Ta2Si2CGe3 (Cmm2)

This crystal was derived from Sn2Si2CGe3 (Cmm2; itself made from SiGe by substitution) by replacing Sn by Pb, then replacing Pb by Ta.

How was it computed?
The geometry is from LDA (VASP, 520 eV cutoff) under symmetry constraints. Single-point runs followed with r2SCAN+rVV10 (VASP). Values from the machine-learned potential PET-MAD-S 1.6 follow a separate relaxation.

Computing times, on virtual CPUs of a shared server
Method | k-points | One run
LDA (VASP) | 5×5×6 | 2.7 min on 6 CPUs
r2SCAN+rVV10 (VASP) | 5×5×6 | 7.3 min on 8 CPUs
PET-MAD-S 1.6 | n/a | under 1 s on 1 CPU
One run is the wall time to compute the 16-atom cell from scratch, at fixed geometry with those k-points, plus any analysis of its bands, orbitals and charges, which differs between methods.

An atom moved by 1.8 Å as the cell relaxed, so its bonds may not be those that it was built with. The cell's proportions changed by 64% as it relaxed. A machine-learned potential finds that this structure, once disturbed, distorts and gains at least 73 meV per atom. The density of states is a broadened average over interpolated bands, and can be 20% or more from the value at the Fermi level itself. The formation energy's elemental references include diamond-cubic C.

Where are the atoms?
The crystal is orthorhombic, Cmm2 (No. 35), with a = 8.516 Å, b = 16.069 Å, c = 3.660 Å. Its sites are C 2a (0, 0, 0.652), 2b (0, 1/2, 0.648); Si 4c (1/4, 1/4, 0.524), 4e (0, 0.1058, 0.474); Ge 8f (0.271, 0.1207, 0.110), 4e (0, 0.2154, 0.926); Ta 4d (0.251, 0, 0.599), 4e (0, 0.3687, 0.607).

What does the calculation predict?
Formation energy (eV/atom): LDA gives 0.200, PET-MAD-S 1.6 gives 0.266
Volume per atom (Å³): LDA gives 15.65, PET-MAD-S 1.6 gives 16.56
Bulk modulus (GPa): PET-MAD-S 1.6 gives 93
Density of states within 0.4 eV of E_F (states/eV per atom): LDA gives 0.46, r2SCAN+rVV10 gives 0.42

It has no band gap in LDA.

What is known of its stability?
At 0 K, PET-MAD-S 1.6 finds it unstable, with imaginary vibration in a supercell of 64 atoms (down to 59i cm⁻¹). In LDA it is unstable against its elements.